Relaxed structures: SrCaNBr

In SrCaNBr, every Br atom was replaced by Cl or I. Each began in the structure of SrCaNBr, and the atoms and the lattice relaxed within its symmetry.

SrCaNBr (R3m), relaxed in PBEsol (VASP):
{"group": "R3m", "cell": {"a": 3.776, "c": 21.186}, "sites": [["Br", "3a", 0, 0, 0.7781], ["Ca", "3a", 0, 0, 0.5469], ["N", "3a", 0, 0, 0.2696], ["Sr", "3a", 0, 0, 0.0004]]}

SrCaNBr (R3m), relaxed in BLYP+D3(BJ) (SIESTA):
{"group": "R3m", "cell": {"a": 3.768, "c": 21.196}, "sites": [["Br", "3a", 0, 0, 0.7784], ["Ca", "3a", 0, 0, 0.5465], ["N", "3a", 0, 0, 0.2692], ["Sr", "3a", 0, 0, 0.0008]]}

SrCaNCl (R3m), relaxed in r2SCAN (VASP):
{"group": "R3m", "cell": {"a": 3.77, "c": 20.471}, "sites": [["Ca", "3a", 0, 0, 0.456], ["Cl", "3a", 0, 0, 0.2218], ["N", "3a", 0, 0, 0.7305], ["Sr", "3a", 0, 0, 0.9968]]}

SrCaNCl (R3m), relaxed in BLYP+D3(BJ) (SIESTA):
{"group": "R3m", "cell": {"a": 3.726, "c": 20.344}, "sites": [["Ca", "3a", 0, 0, 0.4566], ["Cl", "3a", 0, 0, 0.2214], ["N", "3a", 0, 0, 0.731], ["Sr", "3a", 0, 0, 0.9961]]}

SrCaNI (R3m), relaxed in BLYP+D3(BJ) (SIESTA):
{"group": "R3m", "cell": {"a": 3.857, "c": 22.35}, "sites": [["Ca", "3a", 0, 0, 0.5506], ["I", "3a", 0, 0, 0.7782], ["N", "3a", 0, 0, 0.2695], ["Sr", "3a", 0, 0, 0.9967]]}

SrCaNI (R3m), held on the lattice of SrCaNBr, relaxed in r2SCAN (VASP):
{"group": "R3m", "cell": {"a": 3.82, "c": 21.337}, "sites": [["Ca", "3a", 0, 0, 0.4502], ["I", "3a", 0, 0, 0.2218], ["N", "3a", 0, 0, 0.7304], ["Sr", "3a", 0, 0, 0.0026]]}

SrCaNI (R3m), held on the lattice of SrCaNBr, relaxed in PBEsol (VASP):
{"group": "R3m", "cell": {"a": 3.776, "c": 21.186}, "sites": [["Ca", "3a", 0, 0, 0.4504], ["I", "3a", 0, 0, 0.2218], ["N", "3a", 0, 0, 0.7305], ["Sr", "3a", 0, 0, 0.0022]]}

SrCaNI (R3m), held on the lattice of SrCaNBr, relaxed in BLYP+D3(BJ) (SIESTA):
{"group": "R3m", "cell": {"a": 3.768, "c": 21.196}, "sites": [["Ca", "3a", 0, 0, 0.5495], ["I", "3a", 0, 0, 0.7787], ["N", "3a", 0, 0, 0.269], ["Sr", "3a", 0, 0, 0.9978]]}
